Relaxed structures: NbAl3

The amount of In in NbAl3 was varied, by putting it in place of one Al atom (site 2 of 2) in cells of 64, 36 and 20 atoms. In each cell the atoms and the lattice relaxed.

NbAl3 (I4/mmm), relaxed in optPBE-vdW (VASP):
{"group": "I4/mmm", "cell": {"a": 3.858, "c": 8.66}, "sites": [["Al", "2b", 0, 0, 0.5], ["Al", "4d", 0, 0.5, 0.25], ["Nb", "2a", 0, 0, 0]]}

In substituting for Al (site 2 of 2) in NbAl3 (I4/mmm), 2.08% In, relaxed in r2SCAN (our DFT code):
{"group": "I-42m", "cell": {"a": 10.863, "c": 17.205}, "sites": [["Al", "2a", 0, 0, 0], ["Al", "4c", 0, 0.5, 0], ["Al", "4d", 0, 0.5, 0.25], ["Al", "4e", 0, 0, 0.2492], ["Al", "8f", 0, 0.2499, 0], ["Al", "8g", 0, 0.2545, 0.5], ["Al", "8i", 0.1251, 0.1251, 0.8756], ["Al", "8i", 0.1258, 0.1258, 0.3712], ["Al", "8i", 0.2496, 0.2496, 0.5001], ["Al", "8i", 0.2499, 0.2499, 0.2499], ["Al", "16j", 0.0008, 0.2503, 0.7504], ["Al", "16j", 0.1245, 0.3747, 0.1255], ["In", "2b", 0, 0, 0.5], ["Nb", "8i", 0.1248, 0.1248, 0.1249], ["Nb", "8i", 0.1267, 0.1267, 0.6269], ["Nb", "16j", 0.1247, 0.375, 0.3752]]}

In substituting for Al (site 2 of 2) in NbAl3 (I4/mmm), 2.08% In, relaxed in PBEsol (our DFT code):
{"group": "I-42m", "cell": {"a": 10.833, "c": 17.178}, "sites": [["Al", "2a", 0, 0, 0], ["Al", "4c", 0, 0.5, 0], ["Al", "4d", 0, 0.5, 0.25], ["Al", "4e", 0, 0, 0.2493], ["Al", "8f", 0, 0.25, 0], ["Al", "8g", 0, 0.2544, 0.5], ["Al", "8i", 0.1251, 0.1251, 0.8756], ["Al", "8i", 0.1257, 0.1257, 0.3718], ["Al", "8i", 0.2496, 0.2496, 0.5001], ["Al", "8i", 0.2499, 0.2499, 0.25], ["Al", "16j", 0.0007, 0.2503, 0.7504], ["Al", "16j", 0.1245, 0.3747, 0.1255], ["In", "2b", 0, 0, 0.5], ["Nb", "8i", 0.1248, 0.1248, 0.1249], ["Nb", "8i", 0.1267, 0.1267, 0.6269], ["Nb", "16j", 0.1247, 0.375, 0.3752]]}

In substituting for Al (site 2 of 2) in NbAl3 (I4/mmm), 2.08% In, relaxed in optPBE-vdW (VASP):
{"group": "I-42m", "cell": {"a": 10.933, "c": 17.372}, "sites": [["Al", "2a", 0, 0, 0], ["Al", "4c", 0, 0.5, 0], ["Al", "4d", 0, 0.5, 0.25], ["Al", "4e", 0, 0, 0.2491], ["Al", "8f", 0, 0.2499, 0], ["Al", "8g", 0, 0.2549, 0.5], ["Al", "8i", 0.1252, 0.1252, 0.8757], ["Al", "8i", 0.1258, 0.1258, 0.3712], ["Al", "8i", 0.2495, 0.2495, 0.5001], ["Al", "8i", 0.2499, 0.2499, 0.2499], ["Al", "16j", 0.0008, 0.2503, 0.7505], ["Al", "16j", 0.1245, 0.3747, 0.1256], ["In", "2b", 0, 0, 0.5], ["Nb", "8i", 0.1248, 0.1248, 0.1249], ["Nb", "8i", 0.1268, 0.1268, 0.6271], ["Nb", "16j", 0.1247, 0.375, 0.3752]]}

In substituting for Al (site 2 of 2) in NbAl3 (I4/mmm), 2.08% In, relaxed in HISS (our DFT code):
{"group": "I-42m", "cell": {"a": 10.818, "c": 17.165}, "sites": [["Al", "2a", 0, 0, 0], ["Al", "4c", 0, 0.5, 0], ["Al", "4d", 0, 0.5, 0.25], ["Al", "4e", 0, 0, 0.2492], ["Al", "8f", 0, 0.2499, 0], ["Al", "8g", 0, 0.2545, 0.5], ["Al", "8i", 0.1251, 0.1251, 0.8756], ["Al", "8i", 0.1258, 0.1258, 0.3717], ["Al", "8i", 0.2496, 0.2496, 0.5002], ["Al", "8i", 0.2499, 0.2499, 0.2499], ["Al", "16j", 0.0008, 0.2503, 0.7504], ["Al", "16j", 0.1246, 0.3747, 0.1255], ["In", "2b", 0, 0, 0.5], ["Nb", "8i", 0.1248, 0.1248, 0.1249], ["Nb", "8i", 0.1267, 0.1267, 0.627], ["Nb", "16j", 0.1247, 0.375, 0.3752]]}

In substituting for Al (site 2 of 2) in NbAl3 (I4/mmm), 2.08% In, relaxed in HSE06 (our DFT code):
{"group": "I-42m", "cell": {"a": 10.845, "c": 17.219}, "sites": [["Al", "2a", 0, 0, 0], ["Al", "4c", 0, 0.5, 0], ["Al", "4d", 0, 0.5, 0.25], ["Al", "4e", 0, 0, 0.2492], ["Al", "8f", 0, 0.2499, 0], ["Al", "8g", 0, 0.2546, 0.5], ["Al", "8i", 0.1251, 0.1251, 0.8756], ["Al", "8i", 0.1258, 0.1258, 0.3717], ["Al", "8i", 0.2496, 0.2496, 0.5002], ["Al", "8i", 0.2499, 0.2499, 0.2499], ["Al", "16j", 0.0008, 0.2503, 0.7504], ["Al", "16j", 0.1245, 0.3747, 0.1255], ["In", "2b", 0, 0, 0.5], ["Nb", "8i", 0.1248, 0.1248, 0.1249], ["Nb", "8i", 0.1267, 0.1267, 0.627], ["Nb", "16j", 0.1247, 0.375, 0.3752]]}

In substituting for Al (site 2 of 2) in NbAl3 (I4/mmm), 3.7% In, relaxed in r2SCAN (our DFT code):
{"group": "I-4m2", "cell": {"a": 11.538, "c": 8.622}, "sites": [["Al", "2b", 0, 0, 0.5], ["Al", "2d", 0, 0.5, 0.75], ["Al", "8g", 0.1665, 0.1665, 0], ["Al", "8h", 0.1663, 0.3337, 0.75], ["Al", "8h", 0.1698, 0.3302, 0.25], ["Al", "8i", 0, 0.1657, 0.7505], ["Al", "8i", 0, 0.1674, 0.2501], ["Al", "8i", 0, 0.3322, 0.5064], ["In", "2c", 0, 0.5, 0.25], ["Nb", "2a", 0, 0, 0], ["Nb", "8g", 0.1667, 0.1667, 0.5], ["Nb", "8i", 0, 0.3313, 0.9965]]}

In substituting for Al (site 2 of 2) in NbAl3 (I4/mmm), 3.7% In, relaxed in PBEsol (our DFT code):
{"group": "I-4m2", "cell": {"a": 11.505, "c": 8.607}, "sites": [["Al", "2a", 0, 0, 0], ["Al", "2c", 0, 0.5, 0.25], ["Al", "8g", 0.1665, 0.1665, 0.5], ["Al", "8h", 0.1662, 0.3338, 0.25], ["Al", "8h", 0.1697, 0.3303, 0.75], ["Al", "8i", 0, 0.1658, 0.2504], ["Al", "8i", 0, 0.1673, 0.7501], ["Al", "8i", 0, 0.3322, 0.0054], ["In", "2d", 0, 0.5, 0.75], ["Nb", "2b", 0, 0, 0.5], ["Nb", "8g", 0.1667, 0.1667, 0], ["Nb", "8i", 0, 0.3314, 0.4966]]}

In substituting for Al (site 2 of 2) in NbAl3 (I4/mmm), 3.7% In, relaxed in optPBE-vdW (VASP):
{"group": "I-4m2", "cell": {"a": 11.612, "c": 8.706}, "sites": [["Al", "2a", 0, 0, 0], ["Al", "2c", 0, 0.5, 0.25], ["Al", "8g", 0.1664, 0.1664, 0.5], ["Al", "8h", 0.1661, 0.3339, 0.25], ["Al", "8h", 0.1701, 0.3299, 0.75], ["Al", "8i", 0, 0.1656, 0.2505], ["Al", "8i", 0, 0.1675, 0.7502], ["Al", "8i", 0, 0.3321, 0.0063], ["In", "2d", 0, 0.5, 0.75], ["Nb", "2b", 0, 0, 0.5], ["Nb", "8g", 0.1667, 0.1667, 0], ["Nb", "8i", 0, 0.3312, 0.4962]]}

In substituting for Al (site 2 of 2) in NbAl3 (I4/mmm), 3.7% In, relaxed in HISS (our DFT code):
{"group": "I-4m2", "cell": {"a": 11.489, "c": 8.602}, "sites": [["Al", "2a", 0, 0, 0], ["Al", "2c", 0, 0.5, 0.25], ["Al", "8g", 0.1664, 0.1664, 0.5], ["Al", "8h", 0.1662, 0.3338, 0.25], ["Al", "8h", 0.1698, 0.3302, 0.75], ["Al", "8i", 0, 0.1658, 0.2505], ["Al", "8i", 0, 0.1673, 0.7501], ["Al", "8i", 0, 0.3322, 0.0055], ["In", "2d", 0, 0.5, 0.75], ["Nb", "2b", 0, 0, 0.5], ["Nb", "8g", 0.1667, 0.1667, 0], ["Nb", "8i", 0, 0.3314, 0.4964]]}

In substituting for Al (site 2 of 2) in NbAl3 (I4/mmm), 3.7% In, relaxed in HSE06 (our DFT code):
{"group": "I-4m2", "cell": {"a": 11.518, "c": 8.629}, "sites": [["Al", "2b", 0, 0, 0.5], ["Al", "2d", 0, 0.5, 0.75], ["Al", "8g", 0.1664, 0.1664, 0], ["Al", "8h", 0.1662, 0.3338, 0.75], ["Al", "8h", 0.1699, 0.3301, 0.25], ["Al", "8i", 0, 0.1658, 0.7505], ["Al", "8i", 0, 0.1673, 0.2501], ["Al", "8i", 0, 0.3322, 0.5055], ["In", "2c", 0, 0.5, 0.25], ["Nb", "2a", 0, 0, 0], ["Nb", "8g", 0.1667, 0.1667, 0.5], ["Nb", "8i", 0, 0.3314, 0.9964]]}

In substituting for Al (site 2 of 2) in NbAl3 (I4/mmm), 6.67% In, relaxed in r2SCAN (our DFT code):
{"group": "I-4", "cell": {"a": 8.62, "c": 8.658}, "sites": [["Al", "2b", 0, 0, 0.5], ["Al", "2d", 0, 0.5, 0.75], ["Al", "8g", 0.1001, 0.7011, 0.9939], ["Al", "8g", 0.1009, 0.1939, 0.2505], ["Al", "8g", 0.103, 0.1997, 0.7501], ["In", "2c", 0, 0.5, 0.25], ["Nb", "2a", 0, 0, 0], ["Nb", "8g", 0.1011, 0.7024, 0.5038]]}

In substituting for Al (site 2 of 2) in NbAl3 (I4/mmm), 6.67% In, relaxed in PBEsol (our DFT code):
{"group": "I-4", "cell": {"a": 8.593, "c": 8.644}, "sites": [["Al", "2b", 0, 0, 0.5], ["Al", "2d", 0, 0.5, 0.75], ["Al", "8g", 0.1001, 0.7011, 0.9949], ["Al", "8g", 0.1009, 0.1941, 0.2504], ["Al", "8g", 0.1029, 0.1998, 0.75], ["In", "2c", 0, 0.5, 0.25], ["Nb", "2a", 0, 0, 0], ["Nb", "8g", 0.1011, 0.7024, 0.5037]]}

In substituting for Al (site 2 of 2) in NbAl3 (I4/mmm), 6.67% In, relaxed in optPBE-vdW (VASP):
{"group": "I-4", "cell": {"a": 8.676, "c": 8.746}, "sites": [["Al", "2b", 0, 0, 0.5], ["Al", "2d", 0, 0.5, 0.75], ["Al", "8g", 0.1, 0.7012, 0.994], ["Al", "8g", 0.101, 0.1932, 0.2505], ["Al", "8g", 0.1035, 0.1998, 0.7501], ["In", "2c", 0, 0.5, 0.25], ["Nb", "2a", 0, 0, 0], ["Nb", "8g", 0.1012, 0.7025, 0.5041]]}

In substituting for Al (site 2 of 2) in NbAl3 (I4/mmm), 6.67% In, relaxed in HISS (our DFT code):
{"group": "I-4", "cell": {"a": 8.583, "c": 8.637}, "sites": [["Al", "2b", 0, 0, 0.5], ["Al", "2d", 0, 0.5, 0.75], ["Al", "8g", 0.1001, 0.7011, 0.9948], ["Al", "8g", 0.101, 0.1939, 0.2505], ["Al", "8g", 0.1029, 0.1999, 0.75], ["In", "2c", 0, 0.5, 0.25], ["Nb", "2a", 0, 0, 0], ["Nb", "8g", 0.1011, 0.7024, 0.5039]]}

In substituting for Al (site 2 of 2) in NbAl3 (I4/mmm), 6.67% In, relaxed in HSE06 (our DFT code):
{"group": "I-4", "cell": {"a": 8.605, "c": 8.665}, "sites": [["Al", "2b", 0, 0, 0.5], ["Al", "2d", 0, 0.5, 0.75], ["Al", "8g", 0.1001, 0.7012, 0.9948], ["Al", "8g", 0.101, 0.1937, 0.2505], ["Al", "8g", 0.103, 0.1999, 0.75], ["In", "2c", 0, 0.5, 0.25], ["Nb", "2a", 0, 0, 0], ["Nb", "8g", 0.1011, 0.7024, 0.504]]}
